Relaxed structures: Sn4BiTe5

In Sn4BiTe5, one Te atom in 15 (next to 1 Bi and 5 Sn) was replaced by S, Se or I. All runs used one cell of 30 atoms, in which the atoms and the lattice relaxed.

Sn4BiTe5 (I4/m), relaxed in PBEsol (our DFT code):
{"group": "I4/m", "cell": {"a": 9.966, "c": 6.321}, "sites": [["Bi", "2a", 0, 0, 0], ["Sn", "8h", 0.1007, 0.3006, 0.5], ["Te", "2b", 0, 0, 0.5], ["Te", "8h", 0.0997, 0.3018, 0]]}

Sn4BiTe5 (I4/m), relaxed in HSE06 (our DFT code):
{"group": "I4/m", "cell": {"a": 10.058, "c": 6.388}, "sites": [["Bi", "2a", 0, 0, 0], ["Sn", "8h", 0.1004, 0.3008, 0.5], ["Te", "2b", 0, 0, 0.5], ["Te", "8h", 0.0993, 0.3005, 0]]}

Sn4BiTe5 (I4/m), relaxed in LDA (CP2K):
{"group": "I4/m", "cell": {"a": 9.91, "c": 6.282}, "sites": [["Bi", "2a", 0, 0, 0], ["Sn", "8h", 0.1007, 0.3007, 0.5], ["Te", "2b", 0, 0, 0.5], ["Te", "8h", 0.1, 0.3029, 0]]}

S substituting for Te (next to 1 Bi and 5 Sn) in Sn4BiTe5 (I4/m), 1 in 15, relaxed in r2SCAN (our DFT code):
30
Lattice="-0.1797 10.1328 0 10.0759 -0.1768 0 5.1278 -5.1548 -9.5434" pbc="T T T"
Sn 11.934 5.918 -6.674
Te 9.245 -3.227 -6.366
Sn 6.034 -2.127 -6.414
Te 13.21 -1.292 -6.358
Bi 10.014 -0.149 -6.359
Sn 3.957 1.96 -6.392
Te 11.16 2.809 -6.355
Sn 7.957 3.89 -6.4
Te 5.089 4.916 -6.414
Te 7.128 0.864 -6.279
Te 2.001 6.019 -3.264
Te 4.117 1.928 -3.177
Te 8.082 3.863 -3.185
Bi 4.887 5.006 -3.184
Sn 8.905 6.938 -3.152
Te 6.033 7.964 -3.188
Sn 3.009 -1.088 -3.143
Te 10.217 -0.238 -3.129
Sn 10.982 2.852 -3.13
Sn 6.986 0.94 -2.87
S 6.645 1.327 0
Sn 4.032 1.936 0
Te 0.85 3.033 0
Sn 7.849 3.741 0
Te 4.972 5.091 0
Sn 1.844 6 0
Te 9.041 6.915 0
Sn 5.869 8.029 0
Te 2.974 9.06 0
Bi 9.643 9.891 0

S substituting for Te (next to 1 Bi and 5 Sn) in Sn4BiTe5 (I4/m), 1 in 15, relaxed in PBEsol (our DFT code):
30
Lattice="-0.1742 10.0197 0 9.8059 -0.174 0 4.99 -5.0969 -9.4285" pbc="T T T"
Sn 11.663 5.813 -6.476
Te 8.903 -3.185 -6.288
Sn 5.944 -2.112 -6.304
Te 12.798 -1.249 -6.291
Bi 9.811 -0.171 -6.291
Sn 3.886 1.921 -6.3
Te 10.734 2.834 -6.288
Sn 7.778 3.846 -6.293
Te 4.816 4.912 -6.299
Te 6.842 0.88 -6.215
Te 1.852 5.977 -3.214
Sn 2.962 -1.077 -3.135
Te 9.806 -0.185 -3.129
Te 3.913 1.912 -3.14
Sn 10.759 2.811 -3.125
Te 7.808 3.848 -3.138
Bi 4.821 4.926 -3.138
Sn 8.702 6.843 -3.128
Te 5.744 7.931 -3.141
Sn 6.847 0.89 -2.953
S 6.73 1.012 0
Sn 4.073 1.915 0
Te 0.929 2.967 0
Sn 7.732 3.667 0
Te 4.834 5.036 0
Sn 1.838 5.975 0
Te 8.673 6.797 0
Sn 5.768 8.071 0
Te 2.74 9.012 0
Bi 9.485 9.822 0

S substituting for Te (next to 1 Bi and 5 Sn) in Sn4BiTe5 (I4/m), 1 in 15, relaxed in HSE06 (our DFT code):
30
Lattice="-0.3274 10.3158 0 9.9788 -0.3285 0 5.1531 -5.3222 -9.5103" pbc="T T T"
Sn 11.669 5.953 -6.702
Sn 7.787 3.937 -6.483
Sn 5.973 -2.149 -6.446
Te 4.912 4.835 -6.399
Te 9.136 -3.48 -6.349
Te 13.037 -1.584 -6.332
Bi 9.938 -0.206 -6.35
Te 7.048 0.684 -6.254
Sn 3.92 1.985 -6.342
Te 11.039 2.59 -6.341
Te 1.895 6.006 -3.256
Te 3.983 1.842 -3.161
Te 7.884 3.738 -3.178
Bi 4.785 5.117 -3.16
Sn 8.745 6.979 -3.168
Te 5.886 7.912 -3.169
Te 10.065 -0.487 -3.112
Sn 10.799 2.845 -3.065
Sn 2.962 -1.056 -3.027
Sn 6.843 0.959 -2.808
S 6.508 1.395 0
Sn 3.923 2.06 0
Te 0.703 2.987 0
Sn 7.766 3.733 0
Te 4.855 5.028 0
Sn 1.918 6.137 0
Te 8.932 6.774 0
Sn 6.126 8.251 0
Te 2.96 9.067 0
Bi 9.128 9.732 0

S substituting for Te (next to 1 Bi and 5 Sn) in Sn4BiTe5 (I4/m), 1 in 15, relaxed in LDA (CP2K):
30
Lattice="-0.1527 9.9513 0 9.7708 -0.1521 0 4.9618 -5.0517 -9.3737" pbc="T T T"
Sn 11.633 5.797 -6.431
Te 8.863 -3.15 -6.252
Sn 5.917 -2.09 -6.267
Te 12.762 -1.209 -6.254
Bi 9.774 -0.151 -6.252
Sn 3.877 1.912 -6.262
Te 10.702 2.853 -6.251
Sn 7.76 3.832 -6.254
Te 4.81 4.896 -6.262
Te 6.809 0.898 -6.182
Te 1.847 5.949 -3.192
Sn 2.951 -1.068 -3.12
Te 9.772 -0.155 -3.112
Te 3.902 1.902 -3.121
Sn 10.726 2.809 -3.107
Te 7.8 3.843 -3.119
Bi 4.813 4.9 -3.122
Sn 8.686 6.812 -3.112
Te 5.741 7.904 -3.122
Sn 6.823 0.898 -2.943
S 6.691 1.06 0
Sn 4.064 1.887 0
Te 0.925 2.971 0
Sn 7.71 3.643 0
Te 4.819 5.019 0
Sn 1.843 5.928 0
Te 8.661 6.777 0
Sn 5.759 7.979 0
Te 2.771 8.96 0
Bi 9.487 9.765 0

Se substituting for Te (next to 1 Bi and 5 Sn) in Sn4BiTe5 (I4/m), 1 in 15, relaxed in r2SCAN (our DFT code):
30
Lattice="-0.1368 10.1467 0 9.9813 -0.1368 0 5.0591 -5.1418 -9.5732" pbc="T T T"
Sn 11.883 5.926 -6.483
Te 9.049 -3.168 -6.383
Sn 6.024 -2.129 -6.395
Te 13.018 -1.188 -6.384
Bi 9.977 -0.137 -6.382
Sn 3.963 1.951 -6.389
Te 10.934 2.919 -6.382
Sn 7.939 3.925 -6.38
Te 4.924 5.02 -6.394
Te 6.972 0.94 -6.34
Sn 3.017 -1.08 -3.193
Te 9.983 -0.122 -3.18
Te 3.99 1.974 -3.19
Sn 10.947 2.876 -3.178
Te 7.959 3.953 -3.189
Bi 4.918 5.005 -3.192
Te 1.913 6.082 -3.233
Sn 8.885 6.956 -3.185
Te 5.875 8.061 -3.191
Sn 6.961 0.922 -3.09
Se 6.905 1.053 0
Sn 4.103 1.897 0
Te 0.944 3.047 0
Sn 7.911 3.776 0
Te 4.918 5.104 0
Sn 1.889 6.028 0
Te 8.875 6.989 0
Sn 5.872 8.042 0
Te 2.86 9.143 0
Bi 9.772 9.971 0

Se substituting for Te (next to 1 Bi and 5 Sn) in Sn4BiTe5 (I4/m), 1 in 15, relaxed in PBEsol (our DFT code):
30
Lattice="-0.1544 10.0244 0 9.8347 -0.1544 0 4.9945 -5.0894 -9.449" pbc="T T T"
Sn 11.705 5.841 -6.41
Te 8.91 -3.164 -6.301
Sn 5.95 -2.096 -6.309
Te 12.825 -1.216 -6.302
Bi 9.838 -0.151 -6.304
Te 6.853 0.898 -6.254
Sn 3.897 1.937 -6.308
Te 10.76 2.858 -6.3
Sn 7.808 3.871 -6.304
Te 4.833 4.931 -6.308
Te 1.858 5.988 -3.195
Sn 2.968 -1.064 -3.145
Te 9.828 -0.159 -3.141
Te 3.916 1.925 -3.148
Sn 10.79 2.839 -3.14
Te 7.831 3.873 -3.147
Bi 4.843 4.938 -3.145
Sn 8.737 6.872 -3.141
Te 5.766 7.948 -3.149
Sn 6.865 0.906 -3.039
Se 6.829 0.93 0
Sn 4.027 1.925 0
Te 0.957 2.977 0
Sn 7.796 3.765 0
Te 4.857 4.999 0
Sn 1.862 5.988 0
Te 8.723 6.827 0
Sn 5.791 8.036 0
Te 2.786 9.003 0
Bi 9.583 9.865 0

Se substituting for Te (next to 1 Bi and 5 Sn) in Sn4BiTe5 (I4/m), 1 in 15, relaxed in HSE06 (our DFT code):
30
Lattice="-0.1415 10.1261 0 9.9404 -0.1417 0 5.041 -5.1339 -9.5509" pbc="T T T"
Sn 11.835 5.907 -6.473
Te 9.012 -3.156 -6.368
Sn 6.006 -2.132 -6.382
Te 12.952 -1.188 -6.369
Bi 9.936 -0.143 -6.37
Sn 3.94 1.946 -6.375
Te 10.887 2.9 -6.367
Sn 7.902 3.91 -6.368
Te 4.899 5.008 -6.379
Te 6.955 0.933 -6.325
Sn 3.002 -1.082 -3.183
Te 9.94 -0.126 -3.172
Te 3.971 1.978 -3.183
Sn 10.905 2.861 -3.169
Te 7.911 3.945 -3.182
Bi 4.895 4.991 -3.181
Te 1.914 6.067 -3.226
Sn 8.839 6.938 -3.176
Te 5.846 8.034 -3.184
Sn 6.936 0.915 -3.078
Se 6.895 1.032 0
Sn 4.084 1.897 0
Te 0.946 3.03 0
Sn 7.881 3.761 0
Te 4.899 5.091 0
Sn 1.885 6.018 0
Te 8.83 6.976 0
Sn 5.845 8.035 0
Te 2.827 9.129 0
Bi 9.719 9.946 0

Se substituting for Te (next to 1 Bi and 5 Sn) in Sn4BiTe5 (I4/m), 1 in 15, relaxed in LDA (CP2K):
30
Lattice="-0.1065 9.9375 0 9.8144 -0.1064 0 4.9604 -5.022 -9.3944" pbc="T T T"
Sn 11.709 5.846 -6.372
Te 8.875 -3.103 -6.265
Sn 5.927 -2.051 -6.271
Te 12.805 -1.143 -6.266
Bi 9.816 -0.104 -6.268
Sn 3.898 1.937 -6.271
Te 10.754 2.898 -6.264
Sn 7.81 3.873 -6.266
Te 4.846 4.914 -6.271
Te 6.832 0.927 -6.219
Te 1.872 5.949 -3.175
Sn 2.956 -1.043 -3.128
Te 9.807 -0.108 -3.124
Te 3.915 1.919 -3.129
Sn 10.781 2.865 -3.123
Te 7.845 3.878 -3.129
Bi 4.856 4.918 -3.127
Sn 8.752 6.852 -3.124
Te 5.793 7.919 -3.13
Sn 6.855 0.93 -3.022
Se 6.802 0.957 0
Sn 4.025 1.921 0
Te 0.967 2.971 0
Sn 7.802 3.767 0
Te 4.866 4.977 0
Sn 1.891 5.945 0
Te 8.737 6.802 0
Sn 5.823 7.987 0
Te 2.836 8.936 0
Bi 9.623 9.827 0

I substituting for Te (next to 1 Bi and 5 Sn) in Sn4BiTe5 (I4/m), 1 in 15, relaxed in r2SCAN (our DFT code):
30
Lattice="-0.3008 10.3336 0 9.9421 -0.2996 0 5.1214 -5.3166 -9.6206" pbc="T T T"
Te 9.068 -3.383 -6.411
Sn 6.006 -2.272 -6.379
Te 12.988 -1.442 -6.411
Bi 9.943 -0.315 -6.392
Te 6.914 0.855 -6.427
Sn 3.893 1.943 -6.391
Te 10.836 2.778 -6.411
Sn 7.851 3.891 -6.381
Te 4.844 5.021 -6.412
Sn 11.724 5.843 -6.253
Sn 6.903 0.826 -3.368
Sn 3.03 -1.126 -3.24
Te 9.965 -0.296 -3.208
Te 3.947 1.934 -3.21
Sn 10.827 2.745 -3.242
Te 7.867 3.875 -3.21
Bi 4.821 5.002 -3.228
Te 1.792 6.171 -3.193
Sn 8.714 6.96 -3.23
Te 5.714 8.095 -3.209
Bi 0.223 0.049 0
I 6.873 0.86 0
Sn 3.719 1.915 0
Te 0.858 3.145 0
Sn 7.874 4.072 0
Te 4.813 4.995 0
Sn 1.778 6.15 0
Te 8.768 6.985 0
Sn 5.698 7.899 0
Te 2.764 9.154 0

I substituting for Te (next to 1 Bi and 5 Sn) in Sn4BiTe5 (I4/m), 1 in 15, relaxed in PBEsol (our DFT code):
30
Lattice="-0.3334 10.2264 0 9.782 -0.3325 0 5.0577 -5.2795 -9.4915" pbc="T T T"
Te 8.924 -3.39 -6.33
Sn 5.943 -2.255 -6.304
Te 12.779 -1.484 -6.329
Bi 9.791 -0.339 -6.31
Te 6.793 0.805 -6.348
Sn 3.82 1.913 -6.31
Te 10.646 2.712 -6.331
Sn 7.705 3.824 -6.303
Te 4.734 4.939 -6.333
Sn 11.531 5.744 -6.189
Sn 6.807 0.797 -3.303
Sn 2.981 -1.123 -3.189
Te 9.792 -0.341 -3.158
Te 3.867 1.889 -3.162
Sn 10.667 2.692 -3.187
Te 7.721 3.795 -3.162
Bi 4.733 4.94 -3.182
Sn 8.545 6.86 -3.181
Te 5.588 7.992 -3.161
Te 1.735 6.084 -3.143
Bi 0.185 0.035 0
I 6.757 0.82 0
Sn 3.666 1.9 0
Te 0.82 3.11 0
Sn 7.716 3.975 0
Te 4.703 4.922 0
Sn 1.744 6.086 0
Te 8.6 6.884 0
Sn 5.595 7.831 0
Te 2.696 9.052 0

I substituting for Te (next to 1 Bi and 5 Sn) in Sn4BiTe5 (I4/m), 1 in 15, relaxed in HSE06 (our DFT code):
30
Lattice="-0.335 10.3366 0 9.8706 -0.3347 0 5.1028 -5.3357 -9.5984" pbc="T T T"
Te 9.02 -3.414 -6.396
Sn 5.977 -2.292 -6.363
Te 12.887 -1.49 -6.394
Bi 9.863 -0.347 -6.377
Te 6.877 0.818 -6.411
Sn 3.843 1.939 -6.375
Te 10.751 2.726 -6.395
Sn 7.77 3.864 -6.36
Te 4.799 4.996 -6.397
Sn 11.62 5.809 -6.244
Sn 6.852 0.808 -3.354
Sn 3.002 -1.137 -3.238
Te 9.902 -0.339 -3.201
Te 3.917 1.922 -3.202
Sn 10.745 2.709 -3.236
Te 7.784 3.846 -3.204
Bi 4.76 4.989 -3.222
Te 1.774 6.154 -3.187
Sn 8.61 6.94 -3.224
Te 5.648 8.061 -3.203
Bi 0.248 0.061 0
I 6.83 0.826 0
Sn 3.672 1.899 0
Te 0.835 3.155 0
Sn 7.797 4.05 0
Te 4.752 4.978 0
Sn 1.749 6.15 0
Te 8.674 6.966 0
Sn 5.643 7.876 0
Te 2.695 9.147 0

I substituting for Te (next to 1 Bi and 5 Sn) in Sn4BiTe5 (I4/m), 1 in 15, relaxed in LDA (CP2K):
30
Lattice="-0.2565 10.1024 0 9.8014 -0.2545 0 5.029 -5.1784 -9.4382" pbc="T T T"
Te 8.924 -3.294 -6.292
Sn 5.931 -2.182 -6.27
Te 12.816 -1.372 -6.294
Bi 9.813 -0.26 -6.275
Te 6.804 0.845 -6.31
Sn 3.852 1.924 -6.276
Te 10.698 2.77 -6.295
Sn 7.754 3.836 -6.272
Te 4.786 4.913 -6.297
Sn 11.596 5.768 -6.152
Sn 6.824 0.844 -3.286
Sn 2.982 -1.088 -3.166
Sn 10.704 2.742 -3.168
Bi 4.784 4.918 -3.163
Sn 8.625 6.848 -3.162
Te 9.815 -0.265 -3.141
Te 3.895 1.884 -3.146
Te 7.787 3.806 -3.144
Te 1.775 6.023 -3.128
Te 5.669 7.949 -3.143
Bi 0.141 0.021 0
I 6.756 0.868 0
Sn 3.712 1.914 0
Te 0.857 3.072 0
Sn 7.761 3.975 0
Te 4.758 4.907 0
Sn 1.784 6.027 0
Te 8.666 6.851 0
Sn 5.65 7.792 0
Te 2.774 8.974 0
